Crystal record: CuAg3In4Te8 (R3m)

This crystal was derived from CuInTe2 (I-42d) by relaxing it anew from a structure of space group R3m, then replacing 75% of the Cu by Ag in an ordered pattern.

Structure relaxed by r2SCAN in the program VASP. Also run on that structure: the hybrid HSE06 (VASP). Relaxed separately: PBEsol (VASP) and the machine-learned potential PET-MAD-S 1.6.

Computing times, on virtual CPUs of a shared Intel Xeon server
Method | k-points | One run
r2SCAN (VASP) | 4×4×4 | not given
r2SCAN (GPAW) | 4×4×4 | 9.8 min on 8 CPUs
PBEsol (VASP) | 4×4×4 | not given
HSE06 (VASP) | 4×4×4 | not given
PET-MAD-S 1.6 | n/a | under 1 s on 1 CPU
One run is the wall time to compute the 16-atom cell from scratch, at fixed geometry with those k-points, plus any analysis of its bands, orbitals and charges, which differs between methods. HSE06 (VASP) takes its exact exchange from every second k-point along each axis.

HSE06 tends to make a metal's bands too wide and its moments too large, so a GGA is often nearer to measurement. The density of states is a broadened average over interpolated bands, and can be 20% or more from the value at the Fermi level itself.

data_CuAg3In4Te8
_symmetry_space_group_name_H-M 'R3m'
_symmetry_Int_Tables_number 160
_cell_length_a 9.125
_cell_length_b 9.125
_cell_length_c 22.061
_cell_angle_alpha 90
_cell_angle_beta 90
_cell_angle_gamma 120
loop_
_atom_site_label
_atom_site_fract_x
_atom_site_fract_y
_atom_site_fract_z
Cu1 0 0 0.9985
Ag1 0.5034 0.0068 0.0052
In1 0.3319 0.1659 0.1502
In2 0 0 0.4833
Te1 0.315 0.1575 0.0263
Te2 0 0 0.3606
Te3 0 0 0.8748
Te4 0.1671 0.3342 0.2061

Property | Method and value
Formation energy (eV/atom) | r2SCAN gives −0.315, PBEsol gives −0.173, PET-MAD-S 1.6 gives −0.325
Volume per atom (Å³) | r2SCAN gives 33.14, PBEsol gives 32.11, PET-MAD-S 1.6 gives 32.97
Bulk modulus (GPa) | PET-MAD-S 1.6 gives 38
Density of states within 0.4 eV of E_F (states/eV per atom) | r2SCAN gives 0.16, HSE06 gives 0.07, PBEsol gives 0.18

It has no band gap in r2SCAN. It has none in HSE06 either.

At 0 K, PET-MAD-S 1.6 finds no imaginary vibration at the zone centre.